Monoclinic MnZnAsCl from first principles

The starting structure is that of MnS (P6_3mc), with S replaced by equal parts of As and Cl and half of the Mn replaced by Zn in one ordered arrangement.

We optimised the atoms and lattice with plane-wave PBE+D3(BJ) in VASP, keeping the symmetry.

Computing times, on virtual CPUs of a shared server
Method | k-points | One run
PBE+D3(BJ) (VASP) | 8×6×8 | 4 min on 12 CPUs
One run is the wall time to compute the 8-atom cell from scratch, at fixed geometry with those k-points, plus any analysis of its bands, orbitals and charges, which differs between methods.

A machine-learned potential finds that this structure, once disturbed, distorts and gains at least 77 meV per atom. The relaxed crystal lies within 0.1 Å of the higher symmetry P3m1. In a test of crystals so near a higher symmetry, about one in twenty had stopped over 1 meV per atom short of its minimum. The formation energy's elemental references include antiferromagnetic fcc Mn. In PBE+D3(BJ), the conduction edge lies off the points of symmetry and was only roughly located, which at times puts the electron mass 10% or more off. Bulk MnZnAsCl was computed with one antiparallel order, which can lower its symmetry. At its relaxed geometry under PBE+D3(BJ), the parallel order ends about 55 meV per magnetic atom higher, and no other order was tried.

The crystal is monoclinic (Cm). Its 8-atom cell in JSON:
{"lattice_angstrom": [[4.1479, 0.0, 0.0], [0.0, 7.0969, -0.0235], [2.074, 3.5276, 6.3379]], "species": ["Cl", "Cl", "Mn", "Mn", "Zn", "Zn", "As", "As"], "fractional": [[0.9466, 0.9488, 0.1069], [0.4466, 0.4489, 0.1069], [0.0138, 0.6839, 0.9723], [0.5138, 0.1839, 0.9724], [0.709, 0.7073, 0.5819], [0.209, 0.2073, 0.5819], [0.2056, 0.8683, 0.5887], [0.7056, 0.3683, 0.5888]]}

Band gap (eV): PBE+D3(BJ) gives 0.43
Formation energy (eV/atom): PBE+D3(BJ) gives −0.281
Volume per atom (Å³): PBE+D3(BJ) gives 23.36
Harmonic-mean electron mass (m_e): PBE+D3(BJ) gives 3.000

In PBE+D3(BJ) the gap is indirect; the valence edge is mainly As p and Mn d; the conduction edge is mainly Mn d. Local-orbital LDA in the program CP2K has no result, as it relaxes the parent to another structure.